HfPtZn (Cmcm)

The starting structure is a calculated one, made by putting other elements into a structure from the Materials Project or the Crystallography Open Database and relaxing it with the learned potential PET-OMat.

Method
Our DFT code relaxed the cell in r2SCAN, with our DFT code's soft PAW datasets, plane waves to 500 eV, Gaussian smearing of 0.1 eV. A copy was also relaxed with the hybrid HSE06 (our DFT code).

Computing times, on virtual CPUs of a shared AMD EPYC server
Method | k-points | One run
r2SCAN (our DFT code) | 9×9×7 | 73 s on 1 CPU
rMS-RPBEl (VASP) | 9×9×7 | not given
r2SCAN+D3(BJ)+SOC (our DFT code) | 9×9×7 | 74 s on 4 CPUs
HSE06 (our DFT code) | 7×7×6 | 81 s on 4 CPUs
HSE03 (our DFT code) | 7×7×6 | 75 s on 4 CPUs
One run is the wall time to compute the 6-atom cell from scratch, at fixed geometry with those k-points, plus any analysis of its bands, orbitals and charges, which differs between methods.

The plasma energy is the unscreened one, from the bands' slopes on the Fermi surface, which was sampled on a fine grid of its own, and not on the k-mesh. It is not the plasmon's energy, which is shifted by transitions between bands. Among metals that have been measured, Drude fits to optical data mostly come within 10% of such values for simple and noble metals. They are up to about 40% lower for transition metals and their compounds, and lower still for strongly correlated ones. The mean over directions is a root mean square. Spin-orbit coupling can matter with Hf and Pt: in tests on metals with 5d elements, it lowered the plasma energy by 5% typically and 17% at most. The resistivity is only the part that phonons cause in a perfect, ordered crystal, by the Boltzmann equation with harmonic phonons and no thermal expansion. In tests, half of 74 compounds measured 1.1 to 2 times r2SCAN's value, or 1.2 to 2.1 times PBEsol's, in part from their defects. A quarter measured more, carbides often several times as much, and a few about a third less than was computed. Spin-orbit coupling is left out, and can matter with Hf or Pt: in tests with Ta, W, Re, Ir and Pt, leaving it out put the resistivity 4 to 36% low. The mean over directions is the inverse of the mean conductivity, and is near a polycrystal's value. HSE06 tends to make a metal's bands too wide and its moments too large, so a GGA is often nearer to measurement.

Structure
The crystal is orthorhombic, Cmcm (No. 63), with a = 4.324 Å, b = 9.035 Å, c = 5.232 Å. Its sites are Zn 4a (0, 0, 0); Hf 4c (0, 0.704, 1/4); Pt 4c (0, 0.392, 1/4).

Properties
Property | Method and value
Formation energy (eV/atom) | r2SCAN gives −0.906, HSE06 gives −0.955
Volume per atom (Å³) | r2SCAN gives 17.03, HSE06 gives 17.20
Resistivity from phonons at 300 K (mean over directions), in μΩ cm | r2SCAN gives 33.8
Drude plasma energy (mean over directions), in eV | r2SCAN gives 4.21

It has no band gap in r2SCAN. It has none in HSE06 or HSE03 either. Local-orbital vdW-DF2 in the program SIESTA disagrees on the volume per atom, giving 18.48 Å³.

Stability
At 0 K, r2SCAN finds no imaginary vibration in a supercell of 108 atoms.